Crystal record: Ag2InGaO4 (Pmma)

This crystal was modelled from Cu2InGaO4 (Pmma; itself made from CuGaO2 by substitution) by replacing Cu by Ag.

r2SCAN: meta-GGA DFT, gave the structure
HSE06: hybrid DFT, at the r2SCAN geometry

Computing times, on virtual CPUs of a shared AMD EPYC server
Method | k-points | One run
r2SCAN | 2×8×5 | 71 s on 1 CPU
HSE06 | 1×4×3 | 75 s on 1 CPU
One run is the wall time to compute the 16-atom cell from scratch, at fixed geometry with those k-points, plus any analysis of its bands, orbitals and charges, which differs between methods.

For the thermal conductivity, force constants were fitted to randomly displaced supercells, with k-meshes of their own, for the phonons' Boltzmann equation with three-phonon, four-phonon and isotope scattering. The crystal is perfect, ordered and at its 0 K volume, and conduction and scattering by electrons are left out. With r2SCAN or PBEsol, half of about 90 measured crystals came within a fifth and nine in ten within a factor of 2, not counting the softest and most anharmonic, for which no value is given. Heat that tunnels between modes is added, by Wigner's formula. A random alloy can conduct several times less than an ordered one, and tens of times less if its masses differ widely. A learned potential lacks long-range dipole forces, and is typically 10 to 25% from DFT.

Property | r2SCAN | HSE06
Band gap (eV) | 0.78 | 1.69
Formation energy (eV/atom) | −1.305 | n/a
Volume per atom (Å³) | 13.34 | n/a
Mean lattice thermal conductivity at 300 K (W/(m K)) | 11.3 | n/a

In r2SCAN the gap is indirect; the valence edge is mainly Ag d and O p; the conduction edge is mainly Ag s, O s and Ag d. PBEsol in a DFT program disagrees on the band gap, giving 0.33 eV. The machine-learned potential PET-OMat-S disagrees on the mean lattice thermal conductivity at 300 K, giving 8.3 W/(m K).

At 0 K, r2SCAN finds no imaginary vibration at the zone centre.

The crystal is orthorhombic (Pmma). Its primitive cell in POSCAR format:
Ag2InGaO4
1.0
12.5118 0 0
0 3.129 0
0 0 5.45
O Ag Ga In
8 4 2 2
Direct
0.5824 0.5 0.8511
0.0832 0 0.6906
0.9176 0.5 0.8511
0.4168 0 0.6906
0.5832 0 0.3094
0.0824 0.5 0.1489
0.9168 0 0.3094
0.4176 0.5 0.1489
0.25 0 0.6833
0.75 0.5 0.8412
0.25 0.5 0.1588
0.75 0 0.3167
0 0 0
0.5 0 0
0 0.5 0.5
0.5 0.5 0.5